Relaxed structures from a DFT study of interstitial Al in BN (F-43m)

They can include metastable forms, forms that only their symmetry keeps from distorting, and reference structures, such as a clean host or a free molecule. Many lattices were held, and may come from another functional.

A supercell with the defect (1 Al, 32 B and 32 N atoms, charge +3), relaxed in r2SCAN:
65
Lattice="0 7.2267 0 -7.2267 0 0 0 0 7.2267" pbc="T T T"
N -6.324 0.91 0.9
N -2.69 0.911 0.898
N -4.493 2.731 0.927
N -0.911 2.691 0.898
N -2.731 4.493 0.927
N -0.91 6.324 0.9
N -6.441 4.423 0.997
N -4.423 6.441 0.997
B -5.421 0.031 1.832
B -1.789 0.008 1.807
B -3.61 1.674 1.81
B -0.008 1.789 1.807
B -5.589 3.582 1.838
B -3.628 3.628 1.792
B -1.674 3.61 1.81
B -0.031 5.421 1.832
B -3.582 5.589 1.838
N -4.522 0.911 2.729
N -0.909 0.909 2.707
N -6.343 2.687 2.733
N -2.739 2.739 2.68
N -4.493 4.493 2.689
N -0.911 4.522 2.729
N -6.324 6.324 2.708
N -2.687 6.343 2.733
B -3.613 0.008 3.631
B -0.007 0.007 3.613
B -5.428 1.804 3.616
B -0.008 3.613 3.631
B -1.804 5.428 3.616
B -1.763 1.763 3.657
B -3.61 3.61 3.746
B -5.47 5.471 3.656
N -6.328 0.926 4.494
N -2.713 0.909 4.511
N -4.522 2.691 4.509
N -0.909 2.713 4.511
N -6.324 4.52 4.51
N -2.69 4.522 4.509
N -4.52 6.324 4.51
N -0.926 6.328 4.494
B -5.452 0.034 5.386
B -1.807 0.007 5.413
B -3.613 1.789 5.412
B -0.007 1.807 5.413
B -5.421 3.588 5.389
B -1.789 3.613 5.412
B -3.588 5.421 5.389
B -0.034 5.452 5.386
N -4.423 4.423 6.206
N -6.438 6.438 6.209
N -4.52 0.91 6.323
N -0.926 0.926 6.318
N -6.324 2.712 6.322
N -2.687 2.687 6.303
N -0.91 4.52 6.323
N -2.712 6.324 6.322
B -3.582 3.582 7.057
B -3.588 0.031 7.226
B -0.034 0.034 7.194
B -5.47 1.764 7.176
B -1.804 1.804 7.218
B -0.031 3.588 7.226
Al -5.437 5.437 7.209
B -1.764 5.47 7.176

A supercell with the defect (1 Al, 108 B and 108 N atoms, charge +3), relaxed in r2SCAN:
217
Lattice="0 10.84 0 -10.84 0 0 0 0 10.84" pbc="T T T"
B -7.192 0.056 0.002
B -0.057 7.191 0.002
N -9.941 0.909 0.902
N -6.299 0.934 0.904
N -2.714 0.909 0.902
N -8.133 2.709 0.901
N -4.511 2.716 0.904
N -0.91 2.713 0.902
N -9.94 4.517 0.9
N -6.319 4.499 0.9
N -2.717 4.51 0.904
N -8.103 6.341 0.932
N -4.5 6.318 0.9
N -0.935 6.298 0.904
N -6.342 8.102 0.931
N -2.71 8.132 0.901
N -4.518 9.939 0.9
N -0.91 9.94 0.902
N -10.058 8.03 1.003
N -8.031 10.057 1.003
B -5.396 0.034 1.806
B -1.811 0.009 1.806
B -9.032 0.056 1.842
B -7.222 1.82 1.812
B -3.608 1.811 1.807
B -0.01 1.811 1.806
B -9.048 3.591 1.802
B -5.407 3.593 1.813
B -1.812 3.607 1.807
B -7.227 5.27 1.807
B -3.594 5.406 1.813
B -0.035 5.395 1.806
B -9.211 7.188 1.845
B -7.237 7.235 1.798
B -5.271 7.227 1.807
B -1.821 7.221 1.812
B -3.592 9.048 1.801
B -0.057 9.031 1.842
B -7.188 9.21 1.845
N -8.131 0.933 2.736
N -4.511 0.911 2.712
N -0.907 0.906 2.709
N -9.943 2.713 2.71
N -6.319 2.712 2.715
N -2.712 2.711 2.711
N -8.135 4.499 2.716
N -4.52 4.519 2.714
N -0.912 4.51 2.712
N -9.962 6.29 2.743
N -2.713 6.318 2.715
N -6.354 6.353 2.681
N -8.103 8.102 2.692
N -4.5 8.133 2.715
N -0.935 8.13 2.736
N -9.938 9.937 2.716
N -2.714 9.942 2.71
N -6.292 9.961 2.743
B -7.228 0.034 3.638
B -3.61 0.007 3.616
B -0.017 0.017 3.625
B -9.038 1.823 3.628
B -5.414 1.808 3.62
B -1.81 1.809 3.616
B -7.221 3.593 3.628
B -3.603 3.602 3.623
B -0.008 3.609 3.616
B -9.047 5.399 3.634
B -1.809 5.414 3.62
B -3.594 7.22 3.627
B -0.035 7.227 3.638
B -5.4 9.046 3.634
B -1.823 9.038 3.628
B -5.361 5.36 3.673
B -9.097 9.096 3.676
B -7.227 7.226 3.764
N -9.942 0.91 4.519
N -6.323 0.911 4.524
N -2.714 0.906 4.515
N -8.13 2.716 4.523
N -4.516 2.71 4.518
N -0.907 2.712 4.515
N -9.938 4.514 4.519
N -6.321 4.519 4.514
N -2.711 4.515 4.518
N -8.135 6.318 4.535
N -4.52 6.32 4.514
N -0.912 6.322 4.524
N -9.94 8.133 4.516
N -6.319 8.133 4.535
N -2.717 8.129 4.523
N -8.134 9.939 4.516
N -4.515 9.937 4.519
N -0.911 9.941 4.519
B -9.047 0.017 5.432
B -5.418 0.007 5.424
B -1.815 0.008 5.42
B -7.227 1.811 5.427
B -3.612 1.807 5.422
B -0.009 1.814 5.42
B -9.037 3.611 5.422
B -5.411 3.602 5.431
B -1.808 3.611 5.422
B -7.221 5.406 5.44
B -3.603 5.41 5.431
B -0.008 5.418 5.424
B -9.048 7.232 5.442
B -5.407 7.22 5.44
B -1.812 7.226 5.427
B -7.233 9.047 5.442
B -3.612 9.037 5.422
B -0.018 9.046 5.432
N -8.132 0.909 6.32
N -4.519 0.906 6.321
N -0.912 0.911 6.316
N -9.941 2.719 6.315
N -6.324 2.711 6.322
N -2.713 2.712 6.321
N -8.13 4.51 6.317
N -4.516 4.515 6.323
N -0.907 4.518 6.321
N -9.943 6.324 6.32
N -6.319 6.318 6.321
N -2.712 6.323 6.322
N -8.133 8.132 6.324
N -4.511 8.129 6.317
N -0.91 8.131 6.32
N -9.943 9.942 6.322
N -6.325 9.942 6.32
N -2.72 9.94 6.315
B -7.228 0.009 7.223
B -3.614 0.008 7.219
B -0.015 0.014 7.214
B -9.043 1.821 7.212
B -5.418 1.809 7.224
B -1.813 1.812 7.221
B -7.227 3.607 7.222
B -3.612 3.611 7.226
B -0.009 3.613 7.219
B -9.038 5.406 7.211
B -5.414 5.414 7.225
B -1.81 5.418 7.224
B -7.222 7.221 7.213
B -3.608 7.226 7.222
B -0.01 7.227 7.223
B -9.041 9.04 7.225
B -5.406 9.038 7.211
B -1.822 9.042 7.212
N -9.944 0.933 8.1
N -6.325 0.906 8.127
N -2.718 0.911 8.123
N -8.132 2.713 8.125
N -4.519 2.713 8.127
N -0.912 2.717 8.123
N -9.942 4.514 8.123
N -6.323 4.51 8.123
N -2.714 4.518 8.127
N -8.131 6.298 8.1
N -4.511 6.322 8.123
N -0.907 6.324 8.127
N -9.941 8.131 8.124
N -6.299 8.13 8.1
N -2.714 8.131 8.125
N -8.132 9.94 8.124
N -4.515 9.941 8.123
N -0.934 9.943 8.1
B -9.059 0.041 8.992
B -5.409 0.017 9.017
B -1.82 0.014 9.019
B -7.228 1.811 9.024
B -3.614 1.814 9.025
B -0.015 1.819 9.019
B -9.047 3.602 9.016
B -5.418 3.609 9.026
B -1.815 3.613 9.025
B -7.228 5.395 8.999
B -3.61 5.418 9.026
B -0.017 5.409 9.017
B -9.032 7.191 8.977
B -5.396 7.228 8.999
B -1.811 7.227 9.024
B -7.192 9.031 8.977
B -3.602 9.046 9.016
B -0.042 9.059 8.992
N -8.031 8.031 9.817
N -10.054 10.053 9.82
N -8.132 0.91 9.933
N -4.515 0.91 9.932
N -0.934 0.933 9.93
N -9.943 2.711 9.931
N -6.325 2.713 9.932
N -2.72 2.719 9.934
N -8.134 4.517 9.935
N -4.515 4.514 9.936
N -0.911 4.514 9.932
N -9.938 6.317 9.937
N -6.292 6.291 9.913
N -2.714 6.324 9.932
N -4.518 8.133 9.934
N -0.91 8.131 9.933
N -6.318 9.937 9.936
N -2.712 9.942 9.931
B -7.188 7.189 10.663
B -3.602 0.017 10.827
B -0.042 0.041 10.815
B -9.041 1.809 10.833
B -5.406 1.823 10.836
B -1.822 1.821 10.831
B -7.233 3.591 10.826
B -3.612 3.612 10.837
B -0.018 3.602 10.827
B -9.097 5.358 10.777
B -5.4 5.4 10.827
B -1.823 5.406 10.836
B -3.592 7.232 10.826
B -1.809 9.04 10.833
Al -9.054 9.053 10.82
B -5.358 9.097 10.776

A supercell with the defect (1 Al, 32 B and 32 N atoms, charge +3), relaxed in HSE06 with r2SCAN's correction to the forces for the k-mesh:
65
Lattice="0 7.1949 0 -7.1949 0 0 0 0 7.1949" pbc="T T T"
N -6.302 0.907 0.895
N -2.684 0.909 0.892
N -4.48 2.72 0.921
N -0.913 2.679 0.892
N -2.725 4.475 0.921
N -0.912 6.297 0.895
N -6.421 4.403 0.993
N -4.408 6.416 0.993
B -5.402 0.035 1.821
B -1.786 0.011 1.796
B -3.598 1.671 1.799
B -0.012 1.785 1.796
B -5.565 3.569 1.827
B -3.615 3.614 1.782
B -1.672 3.597 1.799
B -0.036 5.401 1.822
B -3.57 5.564 1.827
N -4.508 0.909 2.717
N -0.911 0.906 2.693
N -6.322 2.675 2.721
N -2.733 2.728 2.668
N -4.48 4.475 2.676
N -0.913 4.504 2.717
N -6.303 6.298 2.694
N -2.68 6.317 2.721
B -3.602 0.011 3.611
B -0.012 0.011 3.594
B -5.409 1.799 3.597
B -1.761 1.761 3.636
B -0.012 3.601 3.611
B -5.448 5.448 3.635
B -1.8 5.408 3.597
B -3.598 3.597 3.725
N -6.307 0.924 4.472
N -2.708 0.906 4.49
N -4.508 2.679 4.488
N -0.911 2.703 4.49
N -6.302 4.501 4.489
N -2.684 4.504 4.488
N -4.506 6.298 4.489
N -0.928 6.302 4.472
B -5.431 0.038 5.358
B -1.803 0.011 5.386
B -3.602 1.785 5.385
B -0.012 1.802 5.386
B -5.402 3.575 5.361
B -1.786 3.601 5.385
B -3.576 5.401 5.361
B -0.039 5.43 5.358
N -4.408 4.403 6.175
N -6.418 6.414 6.177
N -4.506 0.907 6.293
N -0.928 0.924 6.289
N -6.303 2.702 6.293
N -2.68 2.676 6.274
N -0.912 4.501 6.294
N -2.707 6.298 6.293
B -3.57 3.569 7.027
B -5.448 1.761 7.143
B -1.762 5.448 7.143
B -3.576 0.035 7.19
B -0.039 0.038 7.161
B -1.8 1.799 7.183
B -0.036 3.575 7.19
Al -5.42 5.417 7.174

A supercell with the defect (1 Al, 32 B and 32 N atoms, charge +3), relaxed in PBEsol with r2SCAN's correction to the forces for the k-mesh:
65
Lattice="0 7.2134 0 -7.2134 0 0 0 0 7.2134" pbc="T T T"
N -6.319 0.909 0.898
N -2.69 0.911 0.894
N -4.494 2.725 0.921
N -0.916 2.685 0.894
N -2.729 4.489 0.921
N -0.914 6.314 0.897
N -6.441 4.413 0.997
N -4.418 6.435 0.997
B -5.417 0.035 1.826
B -1.79 0.011 1.8
B -3.608 1.674 1.804
B -0.012 1.789 1.8
B -5.58 3.578 1.832
B -3.625 3.624 1.786
B -1.675 3.607 1.803
B -0.036 5.416 1.826
B -3.579 5.579 1.831
N -4.521 0.911 2.725
N -0.914 0.909 2.7
N -6.339 2.681 2.729
N -2.738 2.733 2.677
N -4.494 4.489 2.685
N -0.916 4.516 2.725
N -6.319 6.314 2.701
N -2.686 6.334 2.728
B -3.611 0.011 3.621
B -0.012 0.011 3.604
B -5.423 1.803 3.607
B -1.767 1.767 3.643
B -0.012 3.61 3.621
B -1.804 5.422 3.607
B -5.461 5.46 3.643
B -3.608 3.606 3.736
N -6.323 0.926 4.484
N -2.715 0.909 4.501
N -4.521 2.685 4.499
N -0.914 2.71 4.501
N -6.319 4.512 4.501
N -2.69 4.516 4.499
N -4.517 6.314 4.501
N -0.931 6.318 4.484
B -5.444 0.038 5.372
B -1.807 0.011 5.399
B -3.611 1.789 5.399
B -0.012 1.807 5.399
B -5.417 3.584 5.375
B -1.79 3.61 5.399
B -3.585 5.417 5.375
B -0.039 5.444 5.372
N -4.418 4.413 6.188
N -6.437 6.432 6.191
N -4.517 0.91 6.31
N -0.931 0.926 6.305
N -6.319 2.709 6.309
N -2.686 2.682 6.29
N -0.914 4.513 6.31
N -2.714 6.314 6.309
B -3.579 3.579 7.044
B -3.585 0.035 7.207
B -0.039 0.038 7.18
B -5.461 1.768 7.163
B -1.804 1.803 7.201
B -0.036 3.584 7.207
Al -5.434 5.431 7.192
B -1.768 5.461 7.163
